Relaxed structures: Cd6SnO8

One point defect at a time was put into Cd6SnO8: Sn interstitial; H interstitial. The perfect cell has 30 atoms. Its lattice was held, and the atoms relaxed.

Cd6SnO8 (started in Fm-3m), relaxed in N12 (VASP):
{"group": "I4/mmm", "cell": {"a": 6.624, "c": 9.367}, "sites": [["Cd", "4c", 0, 0.5, 0], ["Cd", "8f", 0.25, 0.25, 0.25], ["O", "4d", 0, 0.5, 0.25], ["O", "4e", 0, 0, 0.2221], ["O", "8h", 0.2218, 0.2218, 0], ["Sn", "2a", 0, 0, 0]]}

Cd6SnO8 (Fm-3m), relaxed in LDA (CP2K):
{"group": "Fm-3m", "cell": {"a": 9.301}, "sites": [["Cd", "24d", 0, 0.25, 0.25], ["O", "8c", 0.25, 0.25, 0.25], ["O", "24e", 0, 0, 0.2221], ["Sn", "4a", 0, 0, 0]]}

A neutral Sn interstitial in Cd6SnO8 (Fm-3m), 30-atom cell, relaxed in r2SCAN (our DFT code):
{"group": "P4/mmm", "cell": {"a": 6.625, "c": 9.37}, "sites": [["Cd", "2e", 0, 0.5, 0.5], ["Cd", "2f", 0, 0.5, 0], ["Cd", "8r", 0.2564, 0.2564, 0.2413], ["O", "2g", 0, 0, 0.2294], ["O", "2h", 0.5, 0.5, 0.28], ["O", "4i", 0, 0.5, 0.2508], ["O", "4j", 0.2208, 0.2208, 0], ["O", "4k", 0.2731, 0.2731, 0.5], ["Sn", "1a", 0, 0, 0], ["Sn", "1b", 0, 0, 0.5], ["Sn", "1d", 0.5, 0.5, 0.5]]}

A neutral Sn interstitial in Cd6SnO8 (Fm-3m), 30-atom cell, relaxed in PBEsol (our DFT code):
{"group": "P4/mmm", "cell": {"a": 6.607, "c": 9.344}, "sites": [["Cd", "2e", 0, 0.5, 0.5], ["Cd", "2f", 0, 0.5, 0], ["Cd", "8r", 0.2562, 0.2562, 0.2416], ["O", "2g", 0, 0, 0.2309], ["O", "2h", 0.5, 0.5, 0.2789], ["O", "4i", 0, 0.5, 0.251], ["O", "4j", 0.222, 0.222, 0], ["O", "4k", 0.2715, 0.2715, 0.5], ["Sn", "1a", 0, 0, 0], ["Sn", "1b", 0, 0, 0.5], ["Sn", "1d", 0.5, 0.5, 0.5]]}

A neutral Sn interstitial in Cd6SnO8 (Fm-3m), 30-atom cell, relaxed in N12 (VASP):
{"group": "P4/mmm", "cell": {"a": 6.624, "c": 9.367}, "sites": [["Cd", "2e", 0, 0.5, 0.5], ["Cd", "2f", 0, 0.5, 0], ["Cd", "8r", 0.2559, 0.2559, 0.2416], ["O", "2g", 0, 0, 0.2293], ["O", "2h", 0.5, 0.5, 0.2804], ["O", "4i", 0, 0.5, 0.2508], ["O", "4j", 0.2204, 0.2204, 0], ["O", "4k", 0.2733, 0.2733, 0.5], ["Sn", "1a", 0, 0, 0], ["Sn", "1b", 0, 0, 0.5], ["Sn", "1d", 0.5, 0.5, 0.5]]}

A neutral Sn interstitial in Cd6SnO8 (Fm-3m), 30-atom cell, relaxed in LDA (CP2K):
{"group": "P4/mmm", "cell": {"a": 6.577, "c": 9.301}, "sites": [["Cd", "2e", 0, 0.5, 0.5], ["Cd", "2f", 0, 0.5, 0], ["Cd", "8r", 0.2564, 0.2564, 0.2415], ["O", "2g", 0, 0, 0.2303], ["O", "2h", 0.5, 0.5, 0.2808], ["O", "4i", 0, 0.5, 0.2512], ["O", "4j", 0.2203, 0.2203, 0], ["O", "4k", 0.2727, 0.2727, 0.5], ["Sn", "1a", 0, 0, 0], ["Sn", "1b", 0, 0, 0.5], ["Sn", "1d", 0.5, 0.5, 0.5]]}

A neutral H interstitial in Cd6SnO8 (Fm-3m), 30-atom cell, relaxed in r2SCAN (our DFT code):
{"group": "Amm2", "cell": {"a": 9.37, "b": 9.37, "c": 9.37}, "sites": [["Cd", "4c", 0.2539, 0, 0.2649], ["Cd", "4c", 0.2574, 0, 0.766], ["Cd", "4d", 0, 0.246, 0.2687], ["Cd", "4e", 0.5, 0.2491, 0.2629], ["Cd", "8f", 0.2515, 0.2495, 0.5141], ["H", "2a", 0, 0, 0.6284], ["O", "2a", 0, 0, 0.2449], ["O", "2a", 0, 0, 0.7323], ["O", "2b", 0.5, 0, 0.2906], ["O", "2b", 0.5, 0, 0.7358], ["O", "4c", 0.2174, 0, 0.0079], ["O", "4c", 0.2771, 0, 0.5143], ["O", "4d", 0, 0.2181, 0.0102], ["O", "4e", 0.5, 0.2223, 0.5132], ["O", "8f", 0.2486, 0.2493, 0.2634], ["Sn", "2a", 0, 0, 0.0287], ["Sn", "2b", 0.5, 0, 0.5133]]}

A neutral H interstitial in Cd6SnO8 (Fm-3m), 30-atom cell, relaxed in PBEsol (our DFT code):
{"group": "Amm2", "cell": {"a": 9.344, "b": 9.344, "c": 9.344}, "sites": [["Cd", "4c", 0.2538, 0, 0.265], ["Cd", "4c", 0.257, 0, 0.7658], ["Cd", "4d", 0, 0.2465, 0.2688], ["Cd", "4e", 0.5, 0.2492, 0.2631], ["Cd", "8f", 0.2516, 0.2495, 0.5142], ["H", "2a", 0, 0, 0.6257], ["O", "2a", 0, 0, 0.2463], ["O", "2a", 0, 0, 0.7312], ["O", "2b", 0.5, 0, 0.2895], ["O", "2b", 0.5, 0, 0.7372], ["O", "4c", 0.2186, 0, 0.0076], ["O", "4c", 0.2758, 0, 0.5144], ["O", "4d", 0, 0.2195, 0.0103], ["O", "4e", 0.5, 0.2235, 0.5133], ["O", "8f", 0.2485, 0.2492, 0.2635], ["Sn", "2a", 0, 0, 0.029], ["Sn", "2b", 0.5, 0, 0.5135]]}

A neutral H interstitial in Cd6SnO8 (Fm-3m), 30-atom cell, relaxed in N12 (VASP):
{"group": "Amm2", "cell": {"a": 9.367, "b": 9.367, "c": 9.367}, "sites": [["Cd", "4c", 0.2543, 0, 0.2649], ["Cd", "4c", 0.2576, 0, 0.7661], ["Cd", "4d", 0, 0.2462, 0.269], ["Cd", "4e", 0.5, 0.2492, 0.2631], ["Cd", "8f", 0.2516, 0.2493, 0.5142], ["H", "2a", 0, 0, 0.6288], ["O", "2a", 0, 0, 0.2449], ["O", "2a", 0, 0, 0.7316], ["O", "2b", 0.5, 0, 0.2911], ["O", "2b", 0.5, 0, 0.7355], ["O", "4c", 0.2169, 0, 0.0072], ["O", "4c", 0.2774, 0, 0.5145], ["O", "4d", 0, 0.2176, 0.0099], ["O", "4e", 0.5, 0.2217, 0.5132], ["O", "8f", 0.2483, 0.2491, 0.2632], ["Sn", "2a", 0, 0, 0.0294], ["Sn", "2b", 0.5, 0, 0.5134]]}

A neutral H interstitial in Cd6SnO8 (Fm-3m), 30-atom cell, relaxed in LDA (CP2K):
{"group": "Amm2", "cell": {"a": 9.301, "b": 9.301, "c": 9.301}, "sites": [["Cd", "4c", 0.2536, 0, 0.2656], ["Cd", "4c", 0.2564, 0, 0.7662], ["Cd", "4d", 0, 0.2473, 0.2686], ["Cd", "4e", 0.5, 0.2493, 0.2634], ["Cd", "8f", 0.2515, 0.2497, 0.5145], ["H", "2a", 0, 0, 0.6222], ["O", "2a", 0, 0, 0.2451], ["O", "2a", 0, 0, 0.7287], ["O", "2b", 0.5, 0, 0.2916], ["O", "2b", 0.5, 0, 0.7359], ["O", "4c", 0.2169, 0, 0.0076], ["O", "4c", 0.2772, 0, 0.5151], ["O", "4d", 0, 0.2178, 0.0099], ["O", "4e", 0.5, 0.2219, 0.5135], ["O", "8f", 0.2484, 0.249, 0.2638], ["Sn", "2a", 0, 0, 0.0297], ["Sn", "2b", 0.5, 0, 0.5139]]}
